Relaxed structures: CdZn3O4

In CdZn3O4, one Cd atom in 4 (site 2 of 2) was replaced by Cu, Ag or In. All runs used one cell of 32 atoms, in which the atoms and the lattice relaxed.

Cu substituting for Cd (site 2 of 2) in CdZn3O4 (Pm), 1 in 4, spin-polarized, relaxed in r2SCAN:
32
Lattice="0 -6.5508 0 -5.7306 3.2754 0.0284 0.0532 3.2754 -10.683" pbc="T T T"
Zn -3.762 1.638 -10.656
Zn -0.887 -0.003 -10.58
Zn -0.887 3.279 -10.58
Zn -3.76 4.913 -10.584
O -1.858 -1.638 -10.002
O -4.703 0.016 -10.008
O -1.871 1.638 -10.004
O -4.703 3.26 -10.008
Zn -1.839 -1.638 -8.026
Zn -4.699 0.034 -8.046
Zn -1.853 1.638 -8.004
Zn -4.699 3.242 -8.046
O -3.76 -1.638 -7.529
O -0.855 -3.273 -7.438
O -0.855 -0.003 -7.438
O -3.736 1.638 -7.372
Zn -0.915 -3.268 -5.46
Zn -0.915 -0.008 -5.46
Cd -3.905 -1.638 -5.354
Cu -3.926 1.638 -5.36
O -1.804 -1.638 -4.87
O -1.855 1.638 -4.949
O -4.854 0.163 -4.555
O -4.854 3.112 -4.555
Cd -1.931 1.638 -2.77
Cd -1.889 -1.638 -2.691
Zn -4.79 0.032 -2.55
Zn -4.79 3.243 -2.55
O -3.932 -1.638 -1.968
O -3.906 1.638 -1.878
O -0.84 -3.3 -1.842
O -0.84 0.024 -1.842

Cu substituting for Cd (site 2 of 2) in CdZn3O4 (Pm), 1 in 4, spin-polarized, relaxed in PBEsol:
32
Lattice="0 -6.5375 0 -5.7088 3.2687 0.0389 0.0726 3.2687 -10.6817" pbc="T T T"
Zn -0.868 -0.005 -10.583
Zn -3.732 1.634 -10.646
Zn -0.868 3.273 -10.583
Zn -3.732 4.903 -10.579
O -1.834 -1.634 -9.995
O -4.669 0.016 -9.99
O -1.843 1.634 -9.997
O -4.669 3.253 -9.99
Zn -1.811 -1.634 -8.021
Zn -4.663 0.031 -8.029
Zn -1.823 1.634 -8.005
Zn -4.663 3.237 -8.029
O -3.724 -1.634 -7.517
O -0.835 -3.267 -7.426
O -0.835 -0.002 -7.426
O -3.7 1.634 -7.355
Zn -0.892 -3.259 -5.451
Zn -0.892 -0.009 -5.451
Cu -3.846 1.634 -5.372
Cd -3.877 -1.634 -5.349
O -1.868 1.634 -4.953
O -1.781 -1.634 -4.858
O -4.821 0.15 -4.548
O -4.821 3.119 -4.548
Cd -1.937 1.634 -2.769
Cd -1.892 -1.634 -2.688
Zn -4.776 0.028 -2.558
Zn -4.776 3.241 -2.558
O -3.921 -1.634 -1.949
O -3.9 1.634 -1.871
O -0.844 -3.296 -1.845
O -0.844 0.028 -1.845

Ag substituting for Cd (site 2 of 2) in CdZn3O4 (Pm), 1 in 4, spin-polarized, relaxed in r2SCAN:
32
Lattice="0 -6.5633 0 -5.7481 3.2817 0.0616 0.1152 3.2817 -10.8153" pbc="T T T"
Zn -0.834 -0.011 -10.722
Zn -3.69 1.641 -10.711
Zn -0.834 3.293 -10.722
Zn -3.701 4.922 -10.717
O -1.802 -1.641 -10.097
O -4.661 0 -10.128
O -1.778 1.641 -10.126
O -4.661 3.282 -10.128
Zn -4.655 0.008 -8.166
Zn -4.655 3.274 -8.166
Zn -1.776 -1.641 -8.117
Zn -1.739 1.641 -8.135
O -3.653 1.641 -7.695
O -3.701 -1.641 -7.594
O -0.777 -3.274 -7.51
O -0.777 -0.008 -7.51
Zn -0.885 -3.267 -5.522
Zn -0.885 -0.015 -5.522
Ag -3.951 1.641 -5.51
Cd -3.889 -1.641 -5.416
O -1.741 1.641 -4.97
O -1.782 -1.641 -4.919
O -4.938 0.007 -4.455
O -4.938 3.275 -4.455
Cd -1.955 1.641 -2.802
Cd -1.9 -1.641 -2.725
Zn -4.818 -0.002 -2.483
Zn -4.818 3.283 -2.483
O -3.911 -1.641 -1.888
O -3.928 1.641 -1.881
O -0.872 -3.311 -1.846
O -0.872 0.03 -1.846

Ag substituting for Cd (site 2 of 2) in CdZn3O4 (Pm), 1 in 4, spin-polarized, relaxed in PBEsol:
32
Lattice="0 -6.5467 0 -5.733 3.2733 0.0647 0.1209 3.2733 -10.8064" pbc="T T T"
Zn -0.829 -0.012 -10.716
Zn -3.679 1.637 -10.702
Zn -0.829 3.285 -10.716
Zn -3.689 4.91 -10.708
O -1.795 -1.637 -10.087
O -4.646 0 -10.111
O -1.77 1.637 -10.115
O -4.646 3.273 -10.111
Zn -1.766 -1.637 -8.108
Zn -4.641 0.005 -8.149
Zn -1.725 1.637 -8.128
Zn -4.641 3.268 -8.149
O -3.637 1.637 -7.68
O -3.684 -1.637 -7.581
O -0.772 -3.266 -7.498
O -0.772 -0.007 -7.498
Zn -0.869 -3.259 -5.511
Zn -0.869 -0.014 -5.511
Ag -3.929 1.637 -5.521
Cd -3.863 -1.637 -5.408
O -1.751 1.637 -4.967
O -1.764 -1.637 -4.903
O -4.911 0.002 -4.453
O -4.911 3.271 -4.453
Cd -1.958 1.637 -2.807
Cd -1.901 -1.637 -2.721
Zn -4.807 -0.003 -2.491
Zn -4.807 3.276 -2.491
O -3.902 -1.637 -1.88
O -3.918 1.637 -1.877
O -0.873 -3.306 -1.848
O -0.873 0.032 -1.848

In substituting for Cd (site 2 of 2) in CdZn3O4 (Pm), 1 in 4, relaxed in r2SCAN:
32
Lattice="0 -6.6424 0 -5.757 3.3212 0.0023 0.0041 3.3212 -10.7739" pbc="T T T"
Zn -0.948 0.005 -10.67
Zn -3.831 1.661 -10.747
Zn -0.948 3.316 -10.67
Zn -3.827 4.982 -10.719
O -1.912 -1.661 -10.116
O -4.772 0.007 -10.134
O -1.929 1.661 -10.094
O -4.772 3.314 -10.134
Zn -4.798 -0.011 -8.182
Zn -4.798 3.332 -8.182
Zn -1.894 -1.661 -8.133
Zn -1.891 1.661 -8.123
O -3.829 -1.661 -7.647
O -0.93 -3.324 -7.513
O -0.93 0.003 -7.513
O -3.845 1.661 -7.512
Zn -0.946 -3.313 -5.527
Cd -3.904 -1.661 -5.456
Zn -0.946 -0.008 -5.527
In -3.894 1.661 -5.404
O -1.798 -1.661 -4.936
O -1.859 1.661 -4.932
O -4.94 0.06 -4.582
O -4.94 3.262 -4.582
Cd -1.901 -1.661 -2.742
Cd -1.88 1.661 -2.683
Zn -4.806 0.006 -2.539
Zn -4.806 3.315 -2.539
O -3.942 -1.661 -1.962
O -3.929 1.661 -1.943
O -0.845 -3.306 -1.839
O -0.845 -0.015 -1.839

In substituting for Cd (site 2 of 2) in CdZn3O4 (Pm), 1 in 4, relaxed in PBEsol:
32
Lattice="0 -6.6249 0 -5.7455 3.3125 0.005 0.009 3.3125 -10.7705" pbc="T T T"
Zn -0.943 0.004 -10.671
Zn -3.82 1.656 -10.741
Zn -0.943 3.308 -10.671
Zn -3.816 4.969 -10.715
O -1.906 -1.656 -10.112
O -4.761 0.007 -10.128
O -1.921 1.656 -10.091
O -4.761 3.306 -10.128
Zn -4.786 -0.011 -8.176
Zn -4.786 3.324 -8.176
Zn -1.885 -1.656 -8.131
Zn -1.882 1.656 -8.121
O -3.816 -1.656 -7.639
O -0.925 -3.315 -7.506
O -0.925 0.002 -7.506
O -3.831 1.656 -7.513
Zn -0.938 -3.304 -5.524
Cd -3.885 -1.656 -5.458
Zn -0.938 -0.008 -5.524
In -3.878 1.656 -5.405
O -1.79 -1.656 -4.923
O -1.844 1.656 -4.918
O -4.922 0.053 -4.578
O -4.922 3.26 -4.578
Cd -1.904 -1.656 -2.739
Cd -1.885 1.656 -2.682
Zn -4.797 0.005 -2.543
Zn -4.797 3.308 -2.543
O -3.934 -1.656 -1.956
O -3.924 1.656 -1.939
O -0.846 -3.298 -1.843
O -0.846 -0.014 -1.843
